Relaxed structures: Sn5Ge5Si2

In Sn5Ge5Si2, one Ge atom in 10 (next to 2 Ge and 2 Sn) was replaced by C, Al or Sb. All runs used one cell of 24 atoms, in which the atoms and the lattice relaxed.

C substituting for Ge (next to 2 Ge and 2 Sn) in Sn5Ge5Si2 (Pm), 1 in 10, relaxed in r2SCAN:
24
Lattice="0 -8.3918 0 -7.2777 -4.1959 0.0004 0.0007 4.1959 -10.2586" pbc="T T T"
Si -3.597 -2.098 -10.208
Si -3.53 2.098 -10.209
Ge -1.289 -2.098 -9.492
Sn -4.773 -4.228 -9.32
Sn -4.773 0.032 -9.32
Ge -1.319 2.098 -9.329
Si -1.188 -2.098 -7.011
Si -1.241 2.098 -6.943
Ge -4.881 -8.344 -6.707
Ge -4.881 -4.243 -6.707
Sn -2.383 -4.17 -6.033
Sn -6.128 -2.098 -5.964
Sn -2.383 -0.026 -6.033
Sn -6.158 -6.294 -5.684
C -6.173 -6.294 -3.393
Ge -2.291 -4.18 -3.419
Ge -2.291 -0.016 -3.419
Ge -6.159 -10.49 -3.337
Ge -7.152 -8.11 -2.728
Ge -7.152 -4.478 -2.728
Sn -3.839 -6.294 -2.619
Sn -3.618 -2.098 -2.549
Sn -0.062 -4.133 -0.101
Sn -0.062 -0.062 -0.101

C substituting for Ge (next to 2 Ge and 2 Sn) in Sn5Ge5Si2 (Pm), 1 in 10, relaxed in PBEsol:
24
Lattice="0 -8.3688 0 -7.2461 -4.1844 0.0014 0.002 4.1844 -10.2348" pbc="T T T"
Si -3.585 -2.092 -10.193
Si -3.516 2.092 -10.203
Ge -1.279 -2.092 -9.48
Sn -4.749 -4.218 -9.294
Sn -4.749 0.034 -9.294
Ge -1.312 2.092 -9.306
Si -1.177 -2.092 -7.005
Si -1.24 2.092 -6.925
Ge -4.864 -8.318 -6.687
Ge -4.864 -4.235 -6.687
Sn -2.368 -4.153 -6.009
Sn -2.368 -0.031 -6.009
Sn -6.106 -2.092 -5.933
Sn -6.14 -6.277 -5.654
C -6.141 -6.277 -3.384
Ge -2.27 -4.18 -3.398
Ge -2.27 -0.005 -3.398
Ge -6.161 -10.461 -3.307
Ge -7.1 -8.069 -2.731
Ge -7.1 -4.484 -2.731
Sn -3.839 -6.277 -2.618
Sn -3.61 -2.092 -2.56
Sn -0.059 -4.119 -0.115
Sn -0.059 -0.066 -0.115

Al substituting for Ge (next to 2 Ge and 2 Sn) in Sn5Ge5Si2 (Pm), 1 in 10, relaxed in r2SCAN:
24
Lattice="0 -8.4966 0 -7.3851 -4.2483 0.0131 0.0186 4.2483 -10.4277" pbc="T T T"
Si -3.537 -2.124 -10.395
Si -3.554 2.124 -10.38
Sn -4.799 -4.237 -9.549
Ge -1.323 -2.124 -9.47
Sn -4.799 -0.011 -9.549
Ge -1.305 2.124 -9.504
Si -1.233 -2.124 -7.068
Si -1.24 2.124 -7.078
Ge -4.915 -8.485 -6.927
Ge -4.915 -4.26 -6.927
Sn -6.214 -6.372 -6.053
Sn -2.415 -4.248 -6.101
Sn -6.199 -2.124 -6.067
Sn -2.415 0 -6.101
Ge -2.343 -4.285 -3.451
Ge -2.343 0.037 -3.451
Ge -6.256 -10.621 -3.378
Al -6.257 -6.372 -3.38
Ge -0.003 -4.249 -2.68
Ge -0.003 0.001 -2.68
Sn -3.698 -6.372 -2.572
Sn -3.646 -2.124 -2.583
Sn -0.099 -8.476 -0.042
Sn -0.099 -4.269 -0.042

Al substituting for Ge (next to 2 Ge and 2 Sn) in Sn5Ge5Si2 (Pm), 1 in 10, relaxed in PBEsol:
24
Lattice="0 -8.476 0 -7.3648 -4.238 0.0138 0.0195 4.238 -10.4003" pbc="T T T"
Si -3.528 -2.119 -10.372
Si -3.545 2.119 -10.357
Sn -4.785 -4.227 -9.528
Sn -4.785 -0.011 -9.528
Ge -1.299 2.119 -9.479
Ge -1.318 -2.119 -9.442
Si -1.238 2.119 -7.057
Si -1.231 -2.119 -7.044
Ge -4.904 -8.464 -6.91
Ge -4.904 -4.25 -6.91
Sn -2.408 -4.238 -6.084
Sn -2.408 0 -6.084
Sn -6.199 -6.357 -6.034
Sn -6.184 -2.119 -6.048
Ge -6.234 -10.595 -3.367
Al -6.238 -6.357 -3.368
Ge -2.335 -4.276 -3.441
Ge -2.335 0.038 -3.441
Ge 0.002 -4.239 -2.674
Ge 0.002 0.001 -2.674
Sn -3.69 -6.357 -2.567
Sn -3.634 -2.119 -2.579
Sn -0.099 -8.454 -0.042
Sn -0.099 -4.259 -0.042

Sb substituting for Ge (next to 2 Ge and 2 Sn) in Sn5Ge5Si2 (Pm), 1 in 10, relaxed in r2SCAN:
24
Lattice="0 -8.6348 0 -7.4313 -4.3174 0.0061 0.0087 4.3174 -10.4697" pbc="T T T"
Sn -0.097 -4.301 -10.452
Sn -0.097 -0.016 -10.452
Si -3.591 -2.159 -10.385
Si -3.596 2.159 -10.406
Sn -4.835 -4.319 -9.598
Sn -4.835 0.001 -9.598
Ge -1.333 2.159 -9.557
Ge -1.341 -2.159 -9.508
Si -1.287 -2.159 -7.084
Si -1.259 2.159 -7.119
Ge -4.933 -4.288 -6.956
Ge -4.933 -0.029 -6.956
Sn -6.234 -6.476 -6.265
Sn -2.42 -4.332 -6.157
Sn -2.42 0.015 -6.157
Sn -6.263 -2.159 -6.125
Ge -2.384 -4.304 -3.506
Ge -2.384 -0.014 -3.506
Ge -6.263 -10.793 -3.444
Sb -6.303 -6.476 -3.4
Ge -0.079 -4.466 -2.631
Sn -3.677 -2.159 -2.563
Ge -0.079 0.149 -2.631
Sn -3.54 -6.476 -2.53

Sb substituting for Ge (next to 2 Ge and 2 Sn) in Sn5Ge5Si2 (Pm), 1 in 10, relaxed in PBEsol:
24
Lattice="0 -8.603 0 -7.4134 -4.3015 0.0064 0.0091 4.3015 -10.445" pbc="T T T"
Sn -0.094 -4.287 -10.423
Si -3.583 -2.151 -10.362
Sn -0.094 -0.014 -10.423
Si -3.59 2.151 -10.382
Sn -4.823 -4.302 -9.576
Sn -4.823 0.001 -9.576
Ge -1.337 -2.151 -9.487
Ge -1.331 2.151 -9.534
Si -1.288 -2.151 -7.067
Si -1.259 2.151 -7.103
Ge -4.923 -4.27 -6.939
Ge -4.923 -0.031 -6.939
Sn -6.224 -6.452 -6.253
Sn -2.414 -4.317 -6.145
Sn -6.255 -2.151 -6.109
Sn -2.414 0.015 -6.145
Ge -2.378 -4.281 -3.501
Ge -2.378 -0.02 -3.501
Ge -6.242 -10.754 -3.435
Sb -6.276 -6.452 -3.394
Ge -0.078 -4.444 -2.621
Sn -3.671 -2.151 -2.555
Ge -0.078 0.143 -2.621
Sn -3.522 -6.452 -2.521
